Relaxed structures: LiGaO2

In LiGaO2, every Ga atom was replaced by Al or Sc. Each began in the structure of LiGaO2, and the atoms and the lattice relaxed within its symmetry.

LiGaO2 (Pna21), relaxed in PBEsol (VASP):
{"group": "Pna2_1", "cell": {"a": 5.401, "b": 6.37, "c": 5.016}, "sites": [["Ga", "4a", 0.0824, 0.1261, 0.0041], ["Li", "4a", 0.0821, 0.6243, 0.0002], ["O", "4a", 0.07, 0.1137, 0.3747], ["O", "4a", 0.0908, 0.6369, 0.3942]]}

LiAlO2 (Pna21), relaxed in PBEsol (VASP):
{"group": "Pna2_1", "cell": {"a": 5.274, "b": 6.28, "c": 4.889}, "sites": [["Al", "4a", 0.0793, 0.1263, 0.0044], ["Li", "4a", 0.0822, 0.6239, 0.9975], ["O", "4a", 0.062, 0.1055, 0.3662], ["O", "4a", 0.0987, 0.6464, 0.4052]]}

LiScO2 (Pnma), relaxed in r2SCAN (VASP):
{"group": "Pnma", "cell": {"a": 6.194, "b": 4.197, "c": 7.181}, "sites": [["Li", "4c", 0.0741, 0.75, 0.3938], ["O", "4c", 0.077, 0.25, 0.3665], ["O", "4c", 0.0866, 0.25, 0.8935], ["Sc", "4c", 0.0976, 0.75, 0.8662]]}

LiAlO2 (Pna21), held on the lattice of LiGaO2, relaxed in PBEsol (VASP):
{"group": "Pna2_1", "cell": {"a": 5.401, "b": 6.37, "c": 5.016}, "sites": [["Al", "4a", 0.076, 0.1265, 0.0056], ["Li", "4a", 0.0851, 0.6247, 0.9971], ["O", "4a", 0.0582, 0.1023, 0.3604], ["O", "4a", 0.1063, 0.6507, 0.4101]]}

LiAlO2 (Pna21), held on the lattice of LiGaO2, relaxed in r2SCAN (VASP):
{"group": "Pna2_1", "cell": {"a": 5.403, "b": 6.362, "c": 5.015}, "sites": [["Al", "4a", 0.0759, 0.1266, 0.0056], ["Li", "4a", 0.0891, 0.6254, 0.9977], ["O", "4a", 0.0566, 0.1012, 0.3588], ["O", "4a", 0.1075, 0.652, 0.4111]]}
